Crystal record: SnSc2S2Te2 (I-4m2)

SnSc2S2Te2 was derived from SnSb2S2Te2 (I-4m2; itself made from GeSb2Te4 by substitution) by replacing Sb by Bi, then replacing Bi by Sc.

PBE: plane-wave DFT (VASP), gave the structure
PET-MAD-S 1.6: machine-learned potential, relaxed for itself

Computing times, on virtual CPUs of a shared server
Method | k-points | One run
PBE (VASP) | 8×8×8 | 4.9 min on 1 CPU
PET-MAD-S 1.6 | n/a | under 1 s on 1 CPU
One run is the wall time to compute the 7-atom cell from scratch, at fixed geometry with those k-points, plus any analysis of its bands, orbitals and charges, which differs between methods.

A machine-learned potential finds that this structure, once disturbed, distorts and gains at least 120 meV per atom. Spin-orbit coupling is left out of the properties listed below, though the crystal holds Te. The formation energy's elemental references include the S8 molecule.

The crystal is tetragonal (I-4m2). Its primitive cell in POSCAR format:
SnSc2S2Te2
1.0
-2.9644 2.9644 5.3718
2.9644 -2.9644 5.3718
2.9644 2.9644 -5.3718
S Sn Sc Te
2 1 2 2
Direct
0.2654 0.2654 0
0.7346 0.7346 0
0 0 0
0.5 0.5 0
0.25 0.75 0.5
0.5156 0.0156 0.5
0.9844 0.4844 0.5

Sn has 2 S at 2.85 and 4 Te at 2.97 Å.

At 0 K, PET-MAD-S 1.6 finds it unstable, with imaginary vibration at the zone centre (down to 191i cm⁻¹).

Property | Method and value
Band gap (eV) | PBE gives 0.09
Formation energy (eV/atom) | PBE gives −0.957, PET-MAD-S 1.6 gives −1.149
Volume per atom (Å³) | PBE gives 26.98, PET-MAD-S 1.6 gives 26.38